Orthorhombic W2MoN3 from first principles

The starting structure is that of WN (P-6m2), with 1/3 of the W replaced by Mo in one ordered arrangement.

Method
Structure relaxed by r2SCAN in the program VASP. Relaxed separately: PBEsol (VASP) and the machine-learned potential SevenNet-0.

Computing times, on virtual CPUs of a shared Intel Xeon server
Method | k-points | One run
r2SCAN (VASP) | 11×11×11 | 3.7 min on 12 CPUs
PBEsol (VASP) | 11×11×11 | 4.7 min on 6 CPUs
SevenNet-0 | n/a | under 1 s on 1 CPU
One run is the wall time to compute the 12-atom cell from scratch, at fixed geometry with those k-points, plus any analysis of its bands, orbitals and charges, which differs between methods.

The density of states is a broadened average over interpolated bands, and can be 20% or more from the value at the Fermi level itself.

Structure
The crystal is orthorhombic (Imm2). Its primitive cell in POSCAR format:
W2MoN3
1.0
0 -2.8601 0
0 0 4.9607
-8.6396 1.4301 2.4803
N Mo W
6 2 4
Direct
0.7481 0.9189 0.4963
0.2519 0.4152 0.5037
0.4177 0.2462 0.8353
0.5823 0.0815 0.1647
0.9194 0.7497 0.8388
0.0806 0.5886 0.1612
0.3334 0.6664 0.6668
0.6666 0.3333 0.3332
0.8327 0.1672 0.6654
0 0.9989 0
0.1673 0.8326 0.3346
0.5 0.5015 0

Properties
Property | r2SCAN | PBEsol | SevenNet-0
Formation energy (eV/atom) | −0.270 | −0.390 | −0.287
Volume per atom (Å³) | 10.21 | 10.05 | 10.39
Bulk modulus (GPa) | n/a | n/a | 355
Density of states within 0.4 eV of E_F (states/eV per atom) | 0.52 | 0.52 | n/a

It has no band gap in r2SCAN, and the states at the Fermi level are mainly W d and Mo d.

Stability
At 0 K, SevenNet-0 finds no imaginary vibration in a supercell of 48 atoms.